Relaxed structures: Hf2ZrS5Se

Sheets with different numbers of layers were taken from layered Hf2ZrS5Se, stacked as in the bulk. Each sheet stands free in vacuum, and its atoms and in-plane lattice relaxed.

A sheet of Hf2ZrS5Se (Cm), 1 layer, relaxed in PBE+D3(BJ) (VASP):
9
Lattice="9.6263 0 0 -0.6895 3.5776 0 0 0 16.0731" pbc="T T F"
Se 2.065 0.398 6.469
S 8.22 1.584 6.675
S 4.836 2.787 6.68
Hf 6.188 1.193 8.126
Hf 2.773 2.39 8.114
Zr 8.92 3.574 8.133
S 4.111 0.792 9.548
S 0.722 1.994 9.555
S 6.85 3.175 9.583

A sheet of Hf2ZrS5Se (Cm), 2 layers, relaxed in PBE+D3(BJ) (VASP):
18
Lattice="9.6098 -0.0001 0 -0.6883 3.5716 0 0 0 21.8852" pbc="T T F"
Se 2.067 0.398 6.458
S 8.205 1.581 6.649
S 4.817 2.78 6.658
Hf 6.174 1.19 8.099
Hf 2.766 2.385 8.113
Zr 8.904 3.568 8.109
S 4.109 0.792 9.541
S 0.713 1.99 9.54
S 6.833 3.169 9.553
Se 8.245 1.589 12.324
S 2.068 0.399 12.499
S 4.776 2.773 12.49
Hf 2.743 2.381 13.935
Hf 0.022 0.004 13.966
Zr 6.157 1.187 13.959
S 4.085 0.787 15.399
S 0.684 1.984 15.39
S 6.886 3.179 15.393
